Relaxed structures: In2Ga3AlN6

One point defect at a time was put into In2Ga3AlN6: Ga vacancy (site 1 of 3); In vacancy (site 1 of 2); Al-on-In antisite (site 2 of 2). The perfect cell has 36 atoms. Its lattice was held, and the atoms relaxed.

In2Ga3AlN6 (P3m1), relaxed in r2SCAN:
{"group": "P3m1", "cell": {"a": 3.283, "c": 16.154}, "sites": [["Al", "1c", "2/3", "1/3", 0.0004], ["Ga", "1b", "1/3", "2/3", 0.1553], ["Ga", "1b", "1/3", "2/3", 0.5003], ["Ga", "1b", "1/3", "2/3", 0.8457], ["In", "1c", "2/3", "1/3", 0.3279], ["In", "1c", "2/3", "1/3", 0.673], ["N", "1b", "1/3", "2/3", 0.2743], ["N", "1b", "1/3", "2/3", 0.6194], ["N", "1b", "1/3", "2/3", 0.9664], ["N", "1c", "2/3", "1/3", 0.1169], ["N", "1c", "2/3", "1/3", 0.4627], ["N", "1c", "2/3", "1/3", 0.8078]]}

In2Ga3AlN6 (P3m1), relaxed in r2SCAN+D4:
{"group": "P3m1", "cell": {"a": 3.273, "c": 16.108}, "sites": [["Al", "1c", "2/3", "1/3", 0.0004], ["Ga", "1b", "1/3", "2/3", 0.1553], ["Ga", "1b", "1/3", "2/3", 0.5002], ["Ga", "1b", "1/3", "2/3", 0.8457], ["In", "1c", "2/3", "1/3", 0.328], ["In", "1c", "2/3", "1/3", 0.6731], ["N", "1b", "1/3", "2/3", 0.2743], ["N", "1b", "1/3", "2/3", 0.6193], ["N", "1b", "1/3", "2/3", 0.9664], ["N", "1c", "2/3", "1/3", 0.1169], ["N", "1c", "2/3", "1/3", 0.4627], ["N", "1c", "2/3", "1/3", 0.8078]]}

A neutral Ga vacancy (site 1 of 3) in In2Ga3AlN6 (P3m1), 36-atom cell, spin-polarized, relaxed in r2SCAN:
{"group": "P31m", "cell": {"a": 5.687, "c": 16.154}, "sites": [["Al", "3c", 0, 0.3364, 0.0021], ["Ga", "1a", 0, 0, 0.1541], ["Ga", "1a", 0, 0, 0.4994], ["Ga", "2b", "1/3", "2/3", 0.1564], ["Ga", "2b", "1/3", "2/3", 0.4991], ["Ga", "2b", "1/3", "2/3", 0.8384], ["In", "3c", 0, 0.3252, 0.6708], ["In", "3c", 0, 0.3326, 0.3274], ["N", "1a", 0, 0, 0.0312], ["N", "1a", 0, 0, 0.3804], ["N", "1a", 0, 0, 0.7273], ["N", "2b", "1/3", "2/3", 0.0367], ["N", "2b", "1/3", "2/3", 0.3798], ["N", "2b", "1/3", "2/3", 0.7215], ["N", "3c", 0, 0.3318, 0.1926], ["N", "3c", 0, 0.3341, 0.5356], ["N", "3c", 0, 0.3943, 0.8879]]}

A neutral Ga vacancy (site 1 of 3) in In2Ga3AlN6 (P3m1), 36-atom cell, spin-polarized, relaxed in PBE:
{"group": "P31m", "cell": {"a": 5.746, "c": 16.309}, "sites": [["Al", "3c", 0, 0.6632, 0.9983], ["Ga", "1a", 0, 0, 0.5004], ["Ga", "1a", 0, 0, 0.8463], ["Ga", "2b", "1/3", "2/3", 0.1599], ["Ga", "2b", "1/3", "2/3", 0.5013], ["Ga", "2b", "1/3", "2/3", 0.8437], ["In", "3c", 0, 0.6677, 0.6729], ["In", "3c", 0, 0.6724, 0.3293], ["N", "1a", 0, 0, 0.2759], ["N", "1a", 0, 0, 0.6195], ["N", "1a", 0, 0, 0.969], ["N", "2b", "1/3", "2/3", 0.2779], ["N", "2b", "1/3", "2/3", 0.6206], ["N", "2b", "1/3", "2/3", 0.9632], ["N", "3c", 0, 0.6038, 0.1115], ["N", "3c", 0, 0.6655, 0.4643], ["N", "3c", 0, 0.6682, 0.8072]]}

A neutral Ga vacancy (site 1 of 3) in In2Ga3AlN6 (P3m1), 36-atom cell, spin-polarized, relaxed in r2SCAN+D4:
{"group": "P31m", "cell": {"a": 5.669, "c": 16.108}, "sites": [["Al", "3c", 0, 0.3359, 0.0019], ["Ga", "1a", 0, 0, 0.1541], ["Ga", "1a", 0, 0, 0.4993], ["Ga", "2b", "1/3", "2/3", 0.1563], ["Ga", "2b", "1/3", "2/3", 0.4993], ["Ga", "2b", "1/3", "2/3", 0.8382], ["In", "3c", 0, 0.3242, 0.6709], ["In", "3c", 0, 0.3327, 0.3273], ["N", "1a", 0, 0, 0.0312], ["N", "1a", 0, 0, 0.3804], ["N", "1a", 0, 0, 0.7289], ["N", "2b", "1/3", "2/3", 0.0365], ["N", "2b", "1/3", "2/3", 0.38], ["N", "2b", "1/3", "2/3", 0.7213], ["N", "3c", 0, 0.3319, 0.1926], ["N", "3c", 0, 0.3338, 0.5358], ["N", "3c", 0, 0.3925, 0.8875]]}

A neutral In vacancy (site 1 of 2) in In2Ga3AlN6 (P3m1), 36-atom cell, spin-polarized, relaxed in r2SCAN:
{"group": "P31m", "cell": {"a": 5.687, "c": 16.154}, "sites": [["Al", "1a", 0, 0, 0.0011], ["Al", "2b", "1/3", "2/3", 0.9998], ["Ga", "3c", 0, 0.6641, 0.5005], ["Ga", "3c", 0, 0.6666, 0.1548], ["Ga", "3c", 0, 0.6717, 0.8452], ["In", "1a", 0, 0, 0.3281], ["In", "2b", "1/3", "2/3", 0.327], ["In", "2b", "1/3", "2/3", 0.6704], ["N", "1a", 0, 0, 0.1927], ["N", "1a", 0, 0, 0.5262], ["N", "1a", 0, 0, 0.8851], ["N", "2b", "1/3", "2/3", 0.1923], ["N", "2b", "1/3", "2/3", 0.5371], ["N", "2b", "1/3", "2/3", 0.883], ["N", "3c", 0, 0.6652, 0.3806], ["N", "3c", 0, 0.6663, 0.0341], ["N", "3c", 0, 0.668, 0.7266]]}

A neutral In vacancy (site 1 of 2) in In2Ga3AlN6 (P3m1), 36-atom cell, spin-polarized, relaxed in PBE:
{"group": "P31m", "cell": {"a": 5.746, "c": 16.309}, "sites": [["Al", "1a", 0, 0, 0.999], ["Al", "2b", "1/3", "2/3", 0.9999], ["Ga", "3c", 0, 0.3292, 0.1548], ["Ga", "3c", 0, 0.3331, 0.8452], ["Ga", "3c", 0, 0.3355, 0.4996], ["In", "1a", 0, 0, 0.6717], ["In", "2b", "1/3", "2/3", 0.3292], ["In", "2b", "1/3", "2/3", 0.6732], ["N", "1a", 0, 0, 0.115], ["N", "1a", 0, 0, 0.4749], ["N", "1a", 0, 0, 0.8071], ["N", "2b", "1/3", "2/3", 0.1164], ["N", "2b", "1/3", "2/3", 0.4626], ["N", "2b", "1/3", "2/3", 0.8078], ["N", "3c", 0, 0.3336, 0.9661], ["N", "3c", 0, 0.3344, 0.2732], ["N", "3c", 0, 0.3352, 0.6199]]}

A neutral In vacancy (site 1 of 2) in In2Ga3AlN6 (P3m1), 36-atom cell, spin-polarized, relaxed in r2SCAN+D4:
{"group": "P31m", "cell": {"a": 5.669, "c": 16.108}, "sites": [["Al", "1a", 0, 0, 0.0012], ["Al", "2b", "1/3", "2/3", 0.9996], ["Ga", "3c", 0, 0.6637, 0.5008], ["Ga", "3c", 0, 0.6664, 0.1548], ["Ga", "3c", 0, 0.6723, 0.8449], ["In", "1a", 0, 0, 0.3279], ["In", "2b", "1/3", "2/3", 0.3271], ["In", "2b", "1/3", "2/3", 0.6707], ["N", "1a", 0, 0, 0.1926], ["N", "1a", 0, 0, 0.5267], ["N", "1a", 0, 0, 0.8852], ["N", "2b", "1/3", "2/3", 0.1924], ["N", "2b", "1/3", "2/3", 0.5373], ["N", "2b", "1/3", "2/3", 0.8827], ["N", "3c", 0, 0.6655, 0.3809], ["N", "3c", 0, 0.6661, 0.034], ["N", "3c", 0, 0.6713, 0.7261]]}

A neutral Al-on-In antisite (site 2 of 2) in In2Ga3AlN6 (P3m1), 36-atom cell, relaxed in r2SCAN:
{"group": "P31m", "cell": {"a": 5.687, "c": 16.154}, "sites": [["Al", "1a", 0, 0, 0.0005], ["Al", "1a", 0, 0, 0.3297], ["Al", "2b", "1/3", "2/3", 0.0028], ["Ga", "3c", 0, 0.6651, 0.8449], ["Ga", "3c", 0, 0.6715, 0.1588], ["Ga", "3c", 0, 0.6727, 0.4948], ["In", "1a", 0, 0, 0.6726], ["In", "2b", "1/3", "2/3", 0.3277], ["In", "2b", "1/3", "2/3", 0.6686], ["N", "1a", 0, 0, 0.2071], ["N", "1a", 0, 0, 0.5372], ["N", "1a", 0, 0, 0.883], ["N", "2b", "1/3", "2/3", 0.1935], ["N", "2b", "1/3", "2/3", 0.5315], ["N", "2b", "1/3", "2/3", 0.8849], ["N", "3c", 0, 0.6637, 0.7246], ["N", "3c", 0, 0.6699, 0.0368], ["N", "3c", 0, 0.6968, 0.374]]}

A neutral Al-on-In antisite (site 2 of 2) in In2Ga3AlN6 (P3m1), 36-atom cell, relaxed in PBE:
{"group": "P31m", "cell": {"a": 5.746, "c": 16.309}, "sites": [["Al", "1a", 0, 0, 0.6704], ["Al", "1a", 0, 0, 0.9994], ["Al", "2b", "1/3", "2/3", 0.9971], ["Ga", "3c", 0, 0.3274, 0.5051], ["Ga", "3c", 0, 0.3285, 0.8412], ["Ga", "3c", 0, 0.3349, 0.155], ["In", "1a", 0, 0, 0.3274], ["In", "2b", "1/3", "2/3", 0.3311], ["In", "2b", "1/3", "2/3", 0.6724], ["N", "1a", 0, 0, 0.1167], ["N", "1a", 0, 0, 0.4627], ["N", "1a", 0, 0, 0.7928], ["N", "2b", "1/3", "2/3", 0.1149], ["N", "2b", "1/3", "2/3", 0.4682], ["N", "2b", "1/3", "2/3", 0.8065], ["N", "3c", 0, 0.303, 0.6263], ["N", "3c", 0, 0.3301, 0.9635], ["N", "3c", 0, 0.336, 0.2755]]}

A neutral Al-on-In antisite (site 2 of 2) in In2Ga3AlN6 (P3m1), 36-atom cell, relaxed in r2SCAN+D4:
{"group": "P31m", "cell": {"a": 5.669, "c": 16.108}, "sites": [["Al", "1a", 0, 0, 0.0004], ["Al", "1a", 0, 0, 0.3297], ["Al", "2b", "1/3", "2/3", 0.0029], ["Ga", "3c", 0, 0.665, 0.8449], ["Ga", "3c", 0, 0.6716, 0.1588], ["Ga", "3c", 0, 0.6727, 0.4948], ["In", "1a", 0, 0, 0.6726], ["In", "2b", "1/3", "2/3", 0.3276], ["In", "2b", "1/3", "2/3", 0.6685], ["N", "1a", 0, 0, 0.2071], ["N", "1a", 0, 0, 0.5373], ["N", "1a", 0, 0, 0.8829], ["N", "2b", "1/3", "2/3", 0.1935], ["N", "2b", "1/3", "2/3", 0.5315], ["N", "2b", "1/3", "2/3", 0.8849], ["N", "3c", 0, 0.6636, 0.7247], ["N", "3c", 0, 0.67, 0.0368], ["N", "3c", 0, 0.6968, 0.374]]}
